Computed properties of WTa5N6 (C2/m)

This crystal was derived from WMo5N6 (C2/m; itself made from MoN by substitution) by replacing Mo by Ta.

How was it computed?
PBE: plane-wave DFT (VASP), gave the structure
MACE-MPA-0: machine-learned potential, relaxed for itself

Computing times, on virtual CPUs of a shared server
Method | k-points | One run
PBE (VASP) | 10×10×4 | 3.8 min on 4 CPUs
r2SCAN (VASP) | 10×10×4 | 4.4 min on 8 CPUs
MACE-MPA-0 | n/a | under 1 s on 1 CPU
One run is the wall time to compute the 12-atom cell from scratch, at fixed geometry with those k-points, plus any analysis of its bands, orbitals and charges, which differs between methods.

The density of states is a broadened average over interpolated bands, and can be 20% or more from the value at the Fermi level itself.

Where are the atoms?
The crystal is monoclinic (C2/m). Its primitive cell in POSCAR format:
WTa5N6
1.0
0 -2.9136 0
-6.4074 1.4568 0.0449
3.4158 0 -6.9633
N Ta W
6 5 1
Direct
0.9723 0.9447 0.1948
0.0277 0.0553 0.8052
0.6373 0.2746 0.5252
0.6953 0.3905 0.1377
0.3047 0.6095 0.8623
0.3627 0.7254 0.4748
0.336 0.6721 0.1711
0.5 0 0
0.1667 0.3334 0.3332
0.664 0.3279 0.8289
0.8333 0.6666 0.6668
0 0 0.5

What does the calculation predict?
Formation energy (eV/atom): PBE gives −0.818, MACE-MPA-0 gives −0.870
Volume per atom (Å³): PBE gives 10.80, MACE-MPA-0 gives 10.72
Bulk modulus (GPa): MACE-MPA-0 gives 400
Density of states within 0.4 eV of E_F (states/eV per atom): PBE gives 0.30

It has no band gap in PBE, and the states at the Fermi level are mainly Ta d.

What is known of its stability?
At 0 K, MACE-MPA-0 finds no imaginary vibration in a supercell of 24 atoms.